Crystal record: Cs4V5O12 (P-3m1)

The starting structure is that of K4Hf5O12 (P-3m1), with Hf replaced by V, and K replaced by Cs.

VASP relaxed the atoms and the lattice in PBE+U, with PBE PAW potentials (O, V_pv, Cs_sv), a 520 eV cutoff, Gaussian smearing of 0.05 eV, U = 3.25 eV on V d and 5×5×2 k-points along the computed cell's own vectors. r2SCAN was run once at that geometry, with no U, from the same starting spins. The spins are collinear and spin–orbit coupling is left out, so no moment has an orbital part. An atom's moment is the part within a sphere round it, so the atoms' moments needn't add up to the cell's. In a test, such moments on V to Ni lay typically 0.2 to 0.4 μB from measured ordered moments. In a test, a search of spin orders like the one below ended with antiparallel spins for three in four known antiferromagnets, and with parallel ones for seven in eight ferromagnets.

Computing times, on virtual CPUs of a shared server
Method | k-points | Work | Runs | Total CPU time
PBE+U (VASP) | 5×5×2 | 1 cell of 21 atoms, relaxed | 5 | 69 min
r2SCAN (VASP) | 5×5×2 | 1 cell of 21 atoms, fixed geometry | 1 | 50 min
A total includes any relaxation, mostly from another method's geometry, and further runs for band edges, spin states, other properties or references, whose cells and meshes can differ.

A machine-learned potential finds that the relaxed structure, once disturbed, distorts and gains about 244 meV per atom or more. The PBE+U formation energy is against the pure elements, each relaxed by the same method but with no U on V. It includes the fitted corrections of Wang et al. (2021) that the Materials Project uses: −0.687 eV for each O and −1.700 eV for each V. In a test on known compounds, such values lay typically 0.05 eV per atom from measured enthalpies, and over 0.18 in one case of ten. It doesn't show whether the crystal is stable against other compounds.

Property | Method and value
Net spin moment of the 21-atom cell | PBE+U gives 5.00 μB, r2SCAN gives 5.00 μB
Formation energy | PBE+U gives −2.118 eV/atom
Volume | PBE+U gives 14.71 Å³ per atom

In PBE+U the state given has parallel spins, and a gap at the computed k-points. Its spins started with sizes of 3 μB on V. The crystal was first relaxed from a start with parallel spins, and two other patterns of signs were then tried at that geometry. The first state is the one given. The nearest other had antiparallel spins that don't cancel, with a net moment of 1.00 μB for this cell, and lay within 1 meV per atom of V of it, above or below. So small a difference leaves the true order open. The relaxation kept the symmetry of the atoms and their starting spins. Any distortions of under 0.02 Å were then averaged out.

The crystal is trigonal, P-3m1 (No. 164), with a = 5.903 Å, c = 10.236 Å. These and the sites are of the conventional cell, and the computed one has 21 atoms.

Element | Site | Position | Spin moment in PBE+U (μB) | Spin moment in r2SCAN (μB)
O | 6i | 0.3611, 0.1805, 0.1266 | −0.03 | −0.03
O | 6i | 0.5179, 0.0359, 0.3818 | −0.05 | −0.05
V | 2d | 2/3, 1/3, 0.4914 | 1.12 | 1.11
V | 1a | 0, 0, 0 | 2.60 | 2.46
V | 2d | 2/3, 1/3, 0.2032 | 0.16 | 0.21
Cs | 2c | 0, 0, 0.3380 | 0.00 | 0.00
Cs | 2d | 1/3, 2/3, 0.1418 | 0.00 | 0.00